Trigonal Cu4GeSiO8 from first principles

Cu4GeSiO8 was derived from Zn4GeSiO8 (P3m1; itself made from Mg2SiO4 by substitution) by replacing Zn by Cu.

We optimised the atoms and lattice with plane-wave PBEsol in VASP, keeping the symmetry. For comparison we relaxed it with the machine-learned potential SevenNet-l3i5.

Computing times, on virtual CPUs of a shared server
Method | k-points | One run
PBEsol (VASP) | 6×6×7 | 4.3 min on 6 CPUs
SevenNet-l3i5 | n/a | 1 s on 1 CPU
One run is the wall time to compute the 14-atom cell from scratch, at fixed geometry with those k-points, plus any analysis of its bands, orbitals and charges, which differs between methods.

A machine-learned potential finds that this structure, once disturbed, distorts and gains at least 83 meV per atom. The density of states is a broadened average over interpolated bands, and can be 20% or more from the value at the Fermi level itself. PBEsol often misses the gap of magnetic compounds like this one. Bulk Cu4GeSiO8 was computed with parallel spins. At its relaxed geometry under PBEsol, one antiparallel start ends about 30 meV per magnetic atom higher, and no other order was tried.

The crystal is trigonal (P3m1). Its primitive cell in POSCAR format:
Cu4GeSiO8
1.0
5.891 0 0
-2.9455 5.1018 0
0 0 4.9032
O Si Cu Ge
8 1 4 1
Direct
0.3333 0.6667 0.3049
0.8155 0.1845 0.2081
0.6667 0.3333 0.7314
0.8155 0.6309 0.2081
0.3691 0.1845 0.2081
0.1771 0.8229 0.7736
0.1771 0.3542 0.7736
0.6458 0.8229 0.7736
0.6667 0.3333 0.069
0.5035 0.007 0.5046
0.993 0.4965 0.5046
0 0 0.9914
0.5035 0.4965 0.5046
0.3333 0.6667 0.9441

Property | Method and value
Formation energy (eV/atom) | PBEsol gives −1.166, SevenNet-l3i5 gives −1.093
Spin moment per atom (μB) | PBEsol gives 0.28
Volume per atom (Å³) | PBEsol gives 10.53, SevenNet-l3i5 gives 10.98
Density of states within 0.4 eV of E_F (states/eV per atom) | PBEsol gives 0.55

It has no band gap in PBEsol, and the states at the Fermi level are mainly Cu d and O p.

At 0 K, SevenNet-l3i5 finds it unstable, with imaginary vibration at the zone centre (down to 142i cm⁻¹).